Relaxed structures: SrCuGe

In SrCuGe, every Ge atom was replaced by Si, Ga or Sn. Each began in the structure of SrCuGe, and the atoms and the lattice relaxed within its symmetry.

SrCuGe (P63/mmc), relaxed in LDA (VASP):
{"group": "P6_3/mmc", "cell": {"a": 4.099, "c": 9.112}, "sites": [["Cu", "2c", "1/3", "2/3", 0.25], ["Ge", "2d", "1/3", "2/3", 0.75], ["Sr", "2a", 0, 0, 0]]}

SrCuGe (P63/mmc), relaxed in BEEF-vdW (VASP):
{"group": "P6_3/mmc", "cell": {"a": 4.254, "c": 9.347}, "sites": [["Cu", "2c", "1/3", "2/3", 0.25], ["Ge", "2d", "1/3", "2/3", 0.75], ["Sr", "2a", 0, 0, 0]]}

SrCuGe (P63/mmc), relaxed in r2SCAN+D3(BJ)-ATM (our DFT code):
{"group": "P6_3/mmc", "cell": {"a": 4.151, "c": 9.266}, "sites": [["Cu", "2c", "1/3", "2/3", 0.25], ["Ge", "2d", "1/3", "2/3", 0.75], ["Sr", "2a", 0, 0, 0]]}

SrCuGe (P63/mmc), relaxed in HSE03 (our DFT code):
{"group": "P6_3/mmc", "cell": {"a": 4.2, "c": 9.377}, "sites": [["Cu", "2c", "1/3", "2/3", 0.25], ["Ge", "2d", "1/3", "2/3", 0.75], ["Sr", "2a", 0, 0, 0]]}

SrCuSi (P63/mmc), relaxed in LDA (VASP):
{"group": "P6_3/mmc", "cell": {"a": 4.017, "c": 9.182}, "sites": [["Cu", "2c", "1/3", "2/3", 0.25], ["Si", "2d", "1/3", "2/3", 0.75], ["Sr", "2a", 0, 0, 0]]}

SrCuSi (P63/mmc), relaxed in BEEF-vdW (VASP):
{"group": "P6_3/mmc", "cell": {"a": 4.147, "c": 9.361}, "sites": [["Cu", "2c", "1/3", "2/3", 0.25], ["Si", "2d", "1/3", "2/3", 0.75], ["Sr", "2a", 0, 0, 0]]}

SrCuSi (P63/mmc), relaxed in r2SCAN+D3(BJ)-ATM (our DFT code):
{"group": "P6_3/mmc", "cell": {"a": 4.068, "c": 9.34}, "sites": [["Cu", "2c", "1/3", "2/3", 0.25], ["Si", "2d", "1/3", "2/3", 0.75], ["Sr", "2a", 0, 0, 0]]}

SrCuSi (P63/mmc), relaxed in HSE03 (our DFT code):
{"group": "P6_3/mmc", "cell": {"a": 4.118, "c": 9.395}, "sites": [["Cu", "2c", "1/3", "2/3", 0.25], ["Si", "2d", "1/3", "2/3", 0.75], ["Sr", "2a", 0, 0, 0]]}

SrCuGa (P63/mmc), relaxed in LDA (VASP):
{"group": "P6_3/mmc", "cell": {"a": 4.275, "c": 8.324}, "sites": [["Cu", "2c", "1/3", "2/3", 0.25], ["Ga", "2d", "1/3", "2/3", 0.75], ["Sr", "2a", 0, 0, 0]]}

SrCuGa (P63/mmc), relaxed in BEEF-vdW (VASP):
{"group": "P6_3/mmc", "cell": {"a": 4.471, "c": 8.583}, "sites": [["Cu", "2c", "1/3", "2/3", 0.25], ["Ga", "2d", "1/3", "2/3", 0.75], ["Sr", "2a", 0, 0, 0]]}

SrCuGa (P63/mmc), relaxed in r2SCAN+D3(BJ)-ATM (our DFT code):
{"group": "P6_3/mmc", "cell": {"a": 4.325, "c": 8.651}, "sites": [["Cu", "2c", "1/3", "2/3", 0.25], ["Ga", "2d", "1/3", "2/3", 0.75], ["Sr", "2a", 0, 0, 0]]}

SrCuGa (P63/mmc), relaxed in HSE03 (our DFT code):
{"group": "P6_3/mmc", "cell": {"a": 4.38, "c": 8.92}, "sites": [["Cu", "2c", "1/3", "2/3", 0.25], ["Ga", "2d", "1/3", "2/3", 0.75], ["Sr", "2a", 0, 0, 0]]}

SrCuSn (P63/mmc), relaxed in LDA (VASP):
{"group": "P6_3/mmc", "cell": {"a": 4.378, "c": 9.169}, "sites": [["Cu", "2c", "1/3", "2/3", 0.25], ["Sn", "2d", "1/3", "2/3", 0.75], ["Sr", "2a", 0, 0, 0]]}

SrCuSn (P63/mmc), relaxed in BEEF-vdW (VASP):
{"group": "P6_3/mmc", "cell": {"a": 4.543, "c": 9.52}, "sites": [["Cu", "2c", "1/3", "2/3", 0.25], ["Sn", "2d", "1/3", "2/3", 0.75], ["Sr", "2a", 0, 0, 0]]}

SrCuSn (P63/mmc), relaxed in r2SCAN+D3(BJ)-ATM (our DFT code):
{"group": "P6_3/mmc", "cell": {"a": 4.416, "c": 9.519}, "sites": [["Cu", "2c", "1/3", "2/3", 0.25], ["Sn", "2d", "1/3", "2/3", 0.75], ["Sr", "2a", 0, 0, 0]]}

SrCuSn (P63/mmc), relaxed in HSE03 (our DFT code):
{"group": "P6_3/mmc", "cell": {"a": 4.46, "c": 9.66}, "sites": [["Cu", "2c", "1/3", "2/3", 0.25], ["Sn", "2d", "1/3", "2/3", 0.75], ["Sr", "2a", 0, 0, 0]]}

SrCuSn (P63/mmc), held on the lattice of SrCuGe, relaxed in r2SCAN (our DFT code):
{"group": "P6_3/mmc", "cell": {"a": 4.165, "c": 9.34}, "sites": [["Cu", "2c", "1/3", "2/3", 0.25], ["Sn", "2d", "1/3", "2/3", 0.75], ["Sr", "2a", 0, 0, 0]]}

SrCuSn (P63/mmc), held on the lattice of SrCuGe, relaxed in LDA (VASP):
{"group": "P6_3/mmc", "cell": {"a": 4.099, "c": 9.113}, "sites": [["Cu", "2c", "1/3", "2/3", 0.25], ["Sn", "2d", "1/3", "2/3", 0.75], ["Sr", "2a", 0, 0, 0]]}

SrCuSn (P63/mmc), held on the lattice of SrCuGe, relaxed in BEEF-vdW (VASP):
{"group": "P6_3/mmc", "cell": {"a": 4.255, "c": 9.347}, "sites": [["Cu", "2c", "1/3", "2/3", 0.25], ["Sn", "2d", "1/3", "2/3", 0.75], ["Sr", "2a", 0, 0, 0]]}

SrCuSn (P63/mmc), held on the lattice of SrCuGe, relaxed in r2SCAN+D3(BJ)-ATM (our DFT code):
{"group": "P6_3/mmc", "cell": {"a": 4.151, "c": 9.266}, "sites": [["Cu", "2c", "1/3", "2/3", 0.25], ["Sn", "2d", "1/3", "2/3", 0.75], ["Sr", "2a", 0, 0, 0]]}

SrCuSn (P63/mmc), held on the lattice of SrCuGe, relaxed in HSE03 (our DFT code):
{"group": "P6_3/mmc", "cell": {"a": 4.2, "c": 9.377}, "sites": [["Cu", "2c", "1/3", "2/3", 0.25], ["Sn", "2d", "1/3", "2/3", 0.75], ["Sr", "2a", 0, 0, 0]]}

SrCuSn (P63/mmc), held on the lattice of SrCuGe, relaxed in HSE06 (our DFT code):
{"group": "P6_3/mmc", "cell": {"a": 4.196, "c": 9.389}, "sites": [["Cu", "2c", "1/3", "2/3", 0.25], ["Sn", "2d", "1/3", "2/3", 0.75], ["Sr", "2a", 0, 0, 0]]}
